Relaxed structures: YAuSi

One point defect at a time was put into YAuSi: Si vacancy; Au-on-Si antisite; Y vacancy. The perfect cell has 24 atoms. Its lattice was held, and the atoms relaxed.

YAuSi (P63/mmc), relaxed in r2SCAN (our DFT code):
{"group": "P6_3/mmc", "cell": {"a": 4.251, "c": 7.927}, "sites": [["Au", "2d", "1/3", "2/3", 0.75], ["Si", "2c", "1/3", "2/3", 0.25], ["Y", "2a", 0, 0, 0]]}

YAuSi (P63/mmc), relaxed in rVV10 (VASP):
{"group": "P6_3/mmc", "cell": {"a": 4.323, "c": 7.855}, "sites": [["Au", "2d", "1/3", "2/3", 0.75], ["Si", "2c", "1/3", "2/3", 0.25], ["Y", "2a", 0, 0, 0]]}

A neutral Si vacancy in YAuSi (P63/mmc), 24-atom cell, relaxed in r2SCAN (our DFT code):
{"group": "P-6m2", "cell": {"a": 8.502, "c": 7.927}, "sites": [["Au", "1a", 0, 0, 0], ["Au", "1d", "1/3", "2/3", 0.5], ["Au", "3j", 0.5001, 0.0001, 0], ["Au", "3k", 0.3329, 0.1665, 0.5], ["Si", "1b", 0, 0, 0.5], ["Si", "3j", 0.3303, 0.1651, 0], ["Si", "3k", 0.0022, 0.5011, 0.5], ["Y", "2i", "2/3", "1/3", 0.2547], ["Y", "6n", 0.1665, 0.333, 0.2446]]}

A neutral Si vacancy in YAuSi (P63/mmc), 24-atom cell, relaxed in PBEsol (our DFT code):
{"group": "P-6m2", "cell": {"a": 8.479, "c": 7.729}, "sites": [["Au", "1c", "1/3", "2/3", 0], ["Au", "1f", "2/3", "1/3", 0.5], ["Au", "3j", 0.3348, 0.1674, 0], ["Au", "3k", 0.1667, 0.3335, 0.5], ["Si", "1d", "1/3", "2/3", 0.5], ["Si", "3j", 0.1679, 0.3358, 0], ["Si", "3k", 0.3357, 0.1679, 0.5], ["Y", "2g", 0, 0, 0.2541], ["Y", "6n", 0.5, 0.0001, 0.2453]]}

A neutral Au-on-Si antisite in YAuSi (P63/mmc), 24-atom cell, relaxed in r2SCAN (our DFT code):
{"group": "P-6m2", "cell": {"a": 8.502, "c": 7.927}, "sites": [["Au", "1a", 0, 0, 0], ["Au", "1c", "1/3", "2/3", 0], ["Au", "1d", "1/3", "2/3", 0.5], ["Au", "3j", 0.5139, 0.0279, 0], ["Au", "3k", 0.333, 0.1665, 0.5], ["Si", "1b", 0, 0, 0.5], ["Si", "3j", 0.3254, 0.1627, 0], ["Si", "3k", 0.0015, 0.5008, 0.5], ["Y", "2i", "2/3", "1/3", 0.2591], ["Y", "6n", 0.1659, 0.3319, 0.2486]]}

A neutral Au-on-Si antisite in YAuSi (P63/mmc), 24-atom cell, relaxed in PBEsol (our DFT code):
{"group": "P-6m2", "cell": {"a": 8.479, "c": 7.729}, "sites": [["Au", "1c", "1/3", "2/3", 0], ["Au", "1e", "2/3", "1/3", 0], ["Au", "1f", "2/3", "1/3", 0.5], ["Au", "3j", 0.3071, 0.1535, 0], ["Au", "3k", 0.1669, 0.3338, 0.5], ["Si", "1d", "1/3", "2/3", 0.5], ["Si", "3j", 0.1703, 0.3407, 0], ["Si", "3k", 0.335, 0.1675, 0.5], ["Y", "2g", 0, 0, 0.2586], ["Y", "6n", 0.0006, 0.5003, 0.2479]]}

A neutral Y vacancy in YAuSi (P63/mmc), 24-atom cell, relaxed in r2SCAN (our DFT code):
{"group": "P-3m1", "cell": {"a": 8.502, "c": 7.927}, "sites": [["Au", "2d", "1/3", "2/3", 0.2576], ["Au", "6i", 0.1654, 0.3308, 0.7543], ["Si", "2d", "1/3", "2/3", 0.7581], ["Si", "6i", 0.1663, 0.3326, 0.2511], ["Y", "1b", 0, 0, 0.5], ["Y", "3e", 0, 0.5, 0], ["Y", "3f", 0, 0.5, 0.5]]}

A neutral Y vacancy in YAuSi (P63/mmc), 24-atom cell, relaxed in PBEsol (our DFT code):
{"group": "P-3m1", "cell": {"a": 8.479, "c": 7.729}, "sites": [["Au", "2d", "1/3", "2/3", 0.2562], ["Au", "6i", 0.1655, 0.3309, 0.7564], ["Si", "2d", "1/3", "2/3", 0.7572], ["Si", "6i", 0.1659, 0.3317, 0.2498], ["Y", "1b", 0, 0, 0.5], ["Y", "3e", 0, 0.5, 0], ["Y", "3f", 0, 0.5, 0.5]]}

A neutral Y vacancy in YAuSi (P63/mmc), 24-atom cell, relaxed in rVV10 (VASP):
{"group": "P-3m1", "cell": {"a": 8.647, "c": 7.855}, "sites": [["Au", "2d", "1/3", "2/3", 0.2579], ["Au", "6i", 0.1652, 0.3304, 0.7559], ["Si", "2d", "1/3", "2/3", 0.7583], ["Si", "6i", 0.1661, 0.3321, 0.25], ["Y", "1b", 0, 0, 0.5], ["Y", "3e", 0, 0.5, 0], ["Y", "3f", 0, 0.5, 0.5]]}
